Orthorhombic TaNbRh6Co6Al2 from first principles

This crystal was modelled from TaRh3Co3Al (Amm2; itself made from Co3Al by substitution) by replacing 50% of the Ta by Nb in an ordered pattern.

Method
Our DFT code relaxed the cell in r2SCAN, with our DFT code's soft PAW datasets, plane waves to 500 eV, Gaussian smearing of 0.1 eV. A copy was also relaxed with the hybrid HSE06 (our DFT code) and PBEsol (our DFT code).

Computing times, on virtual CPUs of a shared AMD EPYC server
Method | k-points | One run
r2SCAN (our DFT code) | 7×7×7 | 3.2 min on 2 CPUs
r2SCAN (VASP) | 7×7×7 | not given
PBEsol (our DFT code) | 7×7×7 | 3.3 min on 1 CPU
r2SCAN+rVV10 (our DFT code) | 7×7×7 | 2.2 min on 2 CPUs
HSE06 (our DFT code) | 7×7×7 | 4.2 min on 16 CPUs
One run is the wall time to compute the 16-atom cell from scratch, at fixed geometry with those k-points, plus any analysis of its bands, orbitals and charges, which differs between methods.

The properties listed below are for a state with no moment on Co. HSE06 tends to make a metal's bands too wide and its moments too large, so a GGA is often nearer to measurement. The density of states is a broadened average over interpolated bands, and can be 20% or more from the value at the Fermi level itself. A review of the runs doubts the volume per atom and density of states from HSE06 (our DFT code), as the cell may not be fully relaxed.

Structure
The crystal is orthorhombic (Imm2). Its primitive cell in fractional coordinates:
a, b, c = 5.326, 6.766, 6.766 Å; α, β, γ = 76.74°, 113.18°, 113.18°
Al 0.6704 0.67 0.6707
Al 0.6704 0.1707 0.17
Co 0.8346 0.0846 0.5846
Co 0.835 0.585 0.085
Co 0.6824 0.4152 0.4154
Co 0.6824 0.9154 0.9152
Co 0.1482 0.4152 0.4154
Co 0.1482 0.9154 0.9152
Rh 0.3316 0.8301 0.3301
Rh 0.3311 0.3297 0.8297
Rh 0.8286 0.8301 0.3301
Rh 0.8284 0.3297 0.8297
Rh 0.1664 0.1664 0.1663
Rh 0.1664 0.6663 0.6664
Nb 0.3382 0.5882 0.0882
Ta 0.3379 0.0879 0.5879

Properties
Method | Formation energy (eV/atom) | Volume per atom (Å³) | Bulk modulus (GPa) | Density of states within 0.4 eV of E_F (states/eV per atom)
r2SCAN | −0.199 | 12.83 | n/a | 0.97
HSE06 | −0.095 | 12.69 | n/a | 0.54
PBEsol | −0.288 | 12.68 | 252 | 1.17

It has no band gap in r2SCAN, and the states at the Fermi level are mainly Co d and Rh d. It has none in HSE06 either.

Stability
At 0 K, PBEsol finds no imaginary vibration at the zone centre.